Relaxed structures: MgSc2HfO6

In MgSc2HfO6, every Sc atom was replaced by Al, La or Lu. Each began in the structure of MgSc2HfO6, and the atoms and the lattice relaxed within its symmetry.

MgSc2HfO6 (R3), relaxed in mBEEF (VASP):
{"group": "R3", "cell": {"a": 5.316, "c": 14.264}, "sites": [["Hf", "3a", 0, 0, 0.4988], ["Mg", "3a", 0, 0, 0.9999], ["O", "9b", 0.036, 0.3574, 0.5603], ["O", "9b", 0.0398, 0.6707, 0.0623], ["Sc", "3a", 0, 0, 0.2906], ["Sc", "3a", 0, 0, 0.7878]]}

MgAl2HfO6 (R3), relaxed in mBEEF (VASP):
{"group": "R3", "cell": {"a": 5.012, "c": 13.293}, "sites": [["Al", "3a", 0, 0, 0.2955], ["Al", "3a", 0, 0, 0.7909], ["Hf", "3a", 0, 0, 0.5071], ["Mg", "3a", 0, 0, 0.0043], ["O", "9b", 0.0129, 0.3848, 0.5572], ["O", "9b", 0.017, 0.627, 0.0584]]}

MgLa2HfO6 (R3), relaxed in mBEEF (VASP):
{"group": "R3", "cell": {"a": 5.705, "c": 13.864}, "sites": [["Hf", "3a", 0, 0, 0.4952], ["La", "3a", 0, 0, 0.2488], ["La", "3a", 0, 0, 0.7506], ["Mg", "3a", 0, 0, 0.9953], ["O", "9b", 0.0771, 0.3336, 0.5755], ["O", "9b", 0.0798, 0.7394, 0.0762]]}

MgLu2HfO6 (R3), relaxed in mBEEF (VASP):
{"group": "R3", "cell": {"a": 5.461, "c": 14.399}, "sites": [["Hf", "3a", 0, 0, 0.4978], ["Lu", "3a", 0, 0, 0.2846], ["Lu", "3a", 0, 0, 0.7818], ["Mg", "3a", 0, 0, 0.9996], ["O", "9b", 0.0502, 0.3504, 0.5624], ["O", "9b", 0.0539, 0.6916, 0.0645]]}

MgAl2HfO6 (R3), held on the lattice of MgSc2HfO6, relaxed in PBEsol (our DFT code):
{"group": "R3", "cell": {"a": 5.3, "c": 14.153}, "sites": [["Al", "3a", 0, 0, 0.2921], ["Al", "3a", 0, 0, 0.7836], ["Hf", "3a", 0, 0, 0.5028], ["Mg", "3a", 0, 0, 0.9986], ["O", "9b", 0.0084, 0.3688, 0.5606], ["O", "9b", 0.0192, 0.6235, 0.062]]}

MgAl2HfO6 (R3), held on the lattice of MgSc2HfO6, relaxed in r2SCAN (our DFT code):
{"group": "R3", "cell": {"a": 5.311, "c": 14.216}, "sites": [["Al", "3a", 0, 0, 0.2914], ["Al", "3a", 0, 0, 0.7749], ["Hf", "3a", 0, 0, 0.5038], ["Mg", "3a", 0, 0, 0.9947], ["O", "9b", 0.0022, 0.3607, 0.5639], ["O", "9b", 0.018, 0.6239, 0.0628]]}
